Relaxed structures: TiMoS3Se

In TiMoS3Se, every Mo atom was replaced by W, Re or Pt. Each began in the structure of TiMoS3Se, and the atoms and the lattice relaxed within its symmetry.

TiMoS3Se (P3m1), relaxed in optB88-vdW (VASP):
{"group": "P3m1", "cell": {"a": 3.303, "c": 12.377}, "sites": [["Mo", "1c", "2/3", "1/3", 0.2581], ["S", "1b", "1/3", "2/3", 0.3803], ["S", "1c", "2/3", "1/3", 0.6246], ["S", "1c", "2/3", "1/3", 0.8698], ["Se", "1b", "1/3", "2/3", 0.1206], ["Ti", "1b", "1/3", "2/3", 0.7467]]}

TiMoS3Se (P3m1), relaxed in optPBE-vdW (VASP):
{"group": "P3m1", "cell": {"a": 3.316, "c": 12.614}, "sites": [["Mo", "1c", "2/3", "1/3", 0.2579], ["S", "1b", "1/3", "2/3", 0.3778], ["S", "1c", "2/3", "1/3", 0.6268], ["S", "1c", "2/3", "1/3", 0.8679], ["Se", "1b", "1/3", "2/3", 0.1229], ["Ti", "1b", "1/3", "2/3", 0.7469]]}

TiWS3Se (P3m1), relaxed in rVV10 (our DFT code):
{"group": "P3m1", "cell": {"a": 3.324, "c": 12.39}, "sites": [["S", "1b", "1/3", "2/3", 0.3811], ["S", "1c", "2/3", "1/3", 0.6245], ["S", "1c", "2/3", "1/3", 0.8703], ["Se", "1b", "1/3", "2/3", 0.1192], ["Ti", "1b", "1/3", "2/3", 0.7469], ["W", "1c", "2/3", "1/3", 0.2581]]}

TiWS3Se (P3m1), relaxed in optB88-vdW (VASP):
{"group": "P3m1", "cell": {"a": 3.301, "c": 12.414}, "sites": [["S", "1b", "1/3", "2/3", 0.3803], ["S", "1c", "2/3", "1/3", 0.6251], ["S", "1c", "2/3", "1/3", 0.8696], ["Se", "1b", "1/3", "2/3", 0.1201], ["Ti", "1b", "1/3", "2/3", 0.7469], ["W", "1c", "2/3", "1/3", 0.2579]]}

TiWS3Se (P3m1), relaxed in HSE06+D3(BJ) (our DFT code):
{"group": "P3m1", "cell": {"a": 3.226, "c": 11.901}, "sites": [["S", "1b", "1/3", "2/3", 0.3841], ["S", "1c", "2/3", "1/3", 0.6218], ["S", "1c", "2/3", "1/3", 0.8736], ["Se", "1b", "1/3", "2/3", 0.1159], ["Ti", "1b", "1/3", "2/3", 0.7473], ["W", "1c", "2/3", "1/3", 0.2573]]}

TiReS3Se (P3m1), spin-polarized, unstable to distortion according to a learned potential, relaxed in r2SCAN+D3(BJ) (our DFT code):
{"group": "P3m1", "cell": {"a": 3.31, "c": 11.913}, "sites": [["Re", "1c", "2/3", "1/3", 0.2559], ["S", "1b", "1/3", "2/3", 0.3758], ["S", "1c", "2/3", "1/3", 0.6245], ["S", "1c", "2/3", "1/3", 0.8756], ["Se", "1b", "1/3", "2/3", 0.119], ["Ti", "1b", "1/3", "2/3", 0.7493]]}

TiReS3Se (P3m1), spin-polarized, unstable to distortion according to a learned potential, relaxed in rVV10 (our DFT code):
{"group": "P3m1", "cell": {"a": 3.359, "c": 11.963}, "sites": [["Re", "1c", "2/3", "1/3", 0.2563], ["S", "1b", "1/3", "2/3", 0.3775], ["S", "1c", "2/3", "1/3", 0.6239], ["S", "1c", "2/3", "1/3", 0.8765], ["Se", "1b", "1/3", "2/3", 0.1166], ["Ti", "1b", "1/3", "2/3", 0.7491]]}

TiReS3Se (P3m1), spin-polarized, unstable to distortion according to a learned potential, relaxed in optB88-vdW (VASP):
{"group": "P3m1", "cell": {"a": 3.339, "c": 11.956}, "sites": [["Re", "1c", "2/3", "1/3", 0.2558], ["S", "1b", "1/3", "2/3", 0.3767], ["S", "1c", "2/3", "1/3", 0.6246], ["S", "1c", "2/3", "1/3", 0.8764], ["Se", "1b", "1/3", "2/3", 0.117], ["Ti", "1b", "1/3", "2/3", 0.7495]]}

TiReS3Se (P3m1), spin-polarized, unstable to distortion according to a learned potential, relaxed in HSE06+D3(BJ) (our DFT code):
{"group": "P3m1", "cell": {"a": 3.253, "c": 11.544}, "sites": [["Re", "1c", "2/3", "1/3", 0.256], ["S", "1b", "1/3", "2/3", 0.3805], ["S", "1c", "2/3", "1/3", 0.6211], ["S", "1c", "2/3", "1/3", 0.8791], ["Se", "1b", "1/3", "2/3", 0.114], ["Ti", "1b", "1/3", "2/3", 0.7493]]}

TiPtS3Se (P3m1), spin-polarized, relaxed in r2SCAN+D3(BJ) (our DFT code):
{"group": "P3m1", "cell": {"a": 3.409, "c": 11.597}, "sites": [["Pt", "1c", "2/3", "1/3", 0.2676], ["S", "1b", "1/3", "2/3", 0.3808], ["S", "1c", "2/3", "1/3", 0.6161], ["S", "1c", "2/3", "1/3", 0.869], ["Se", "1b", "1/3", "2/3", 0.1232], ["Ti", "1b", "1/3", "2/3", 0.7433]]}

TiPtS3Se (P3m1), spin-polarized, relaxed in rVV10 (our DFT code):
{"group": "P3m1", "cell": {"a": 3.46, "c": 11.695}, "sites": [["Pt", "1c", "2/3", "1/3", 0.2678], ["S", "1b", "1/3", "2/3", 0.3834], ["S", "1c", "2/3", "1/3", 0.6162], ["S", "1c", "2/3", "1/3", 0.8694], ["Se", "1b", "1/3", "2/3", 0.1196], ["Ti", "1b", "1/3", "2/3", 0.7436]]}

TiPtS3Se (P3m1), spin-polarized, relaxed in optB88-vdW (VASP):
{"group": "P3m1", "cell": {"a": 3.432, "c": 11.685}, "sites": [["Pt", "1c", "2/3", "1/3", 0.2683], ["S", "1b", "1/3", "2/3", 0.3834], ["S", "1c", "2/3", "1/3", 0.6158], ["S", "1c", "2/3", "1/3", 0.8686], ["Se", "1b", "1/3", "2/3", 0.1207], ["Ti", "1b", "1/3", "2/3", 0.7431]]}

TiPtS3Se (P3m1), spin-polarized, relaxed in optPBE-vdW (VASP):
{"group": "P3m1", "cell": {"a": 3.448, "c": 11.916}, "sites": [["Pt", "1c", "2/3", "1/3", 0.269], ["S", "1b", "1/3", "2/3", 0.3813], ["S", "1c", "2/3", "1/3", 0.6172], ["S", "1c", "2/3", "1/3", 0.8659], ["Se", "1b", "1/3", "2/3", 0.1242], ["Ti", "1b", "1/3", "2/3", 0.7424]]}

TiPtS3Se (P3m1), spin-polarized, relaxed in HSE06+D3(BJ) (our DFT code):
{"group": "P3m1", "cell": {"a": 3.363, "c": 11.255}, "sites": [["Pt", "1c", "2/3", "1/3", 0.2648], ["S", "1b", "1/3", "2/3", 0.3823], ["S", "1c", "2/3", "1/3", 0.6147], ["S", "1c", "2/3", "1/3", 0.8741], ["Se", "1b", "1/3", "2/3", 0.1192], ["Ti", "1b", "1/3", "2/3", 0.7448]]}
